NaAgMnTe2 (Cm)

The starting structure is a calculated one, made by putting other elements into a structure from the Materials Project or the Crystallography Open Database and relaxing it with the learned potential PET-OMat.

The geometry is from PBEsol (GPAW, 500 eV cutoff) under symmetry constraints. Single-point runs followed with the hybrid HSE06 (VASP). Values from the machine-learned potential SevenNet-0 follow a separate relaxation.

Computing times, on virtual CPUs of a shared Intel Xeon server
Method | k-points | One run
PBEsol (GPAW) | 6×4×6 | 3.6 min on 8 CPUs
r2SCAN (VASP) | 6×4×6 | not given
TASK (VASP) | 6×4×6 | not given
revPBE0 (VASP) | 3×2×3 | not given
HSE06 (VASP) | 3×2×3 | not given
SevenNet-0 | n/a | under 1 s on 1 CPU
PBEsol+DMFT (w2dynamics) | 8×8×4 | not given
One run is the wall time to compute the 10-atom cell from scratch, at fixed geometry with those k-points, plus any analysis of its bands, orbitals and charges, which differs between methods. DMFT's k-points and times are for primitive cells, which can have fewer atoms, and one run covers its bands and all the iterations of its loop.

The relaxed crystal lies within 0.1 Å of the higher symmetry P3m1. In a test of crystals so near a higher symmetry, about one in twenty had stopped over 1 meV per atom short of its minimum. Spin-orbit coupling is left out of the properties listed below, though the crystal holds Te. The formation energy's elemental references include antiferromagnetic fcc Mn. Bulk NaAgMnTe2 was computed with one antiparallel order, which can lower its symmetry. At its relaxed geometry under PBEsol, the parallel order ends about 115 meV per magnetic atom higher, and no other order was tried.

Monoclinic, Cm (No. 8), with a = 7.659 Å, b = 4.443 Å, c = 7.647 Å, β = 90.1°
Na 2a (0.001, 0, 0.003)
Mn 2a (0.665, 0, 0.413)
Ag 2a (0.332, 0, 0.630)
Te 2a (0.335, 0, 0.269), 2a (0.666, 0, 0.764)

Na has 6 Te at 3.14 to 3.27 Å.

Method | Band gap (eV) | Formation energy (eV/atom) | Volume per atom (Å³) | Bulk modulus (GPa)
PBEsol | 0.57 | −0.297 | 26.03 | n/a
HSE06 | 1.84 | n/a | n/a | n/a
SevenNet-0 | n/a | −0.382 | 28.30 | 22

In PBEsol the gap is indirect; the valence edge is mainly Te p and Ag d; the conduction edge is mainly Mn d. revPBE0 typically makes a semiconductor's gap 0.6 eV too wide. The hybrid revPBE0 in the program VASP disagrees on the band gap, giving 2.55 eV. Dynamical mean-field theory (PBEsol+DMFT in w2dynamics; U = 6 eV and J = 0.76 eV on Mn d; a static U of 2 eV on Te p) describes the paramagnet at 600 K. Such results depend on U and J, and a gap is typically 0.6 eV off. The paramagnet is an insulator, whose gap is set by a wide band with few states. It has a gap of about 1.6 eV and unscreened d moments of up to 4.8 μB.

At 0 K, SevenNet-0 finds no imaginary vibration in a supercell of 40 atoms.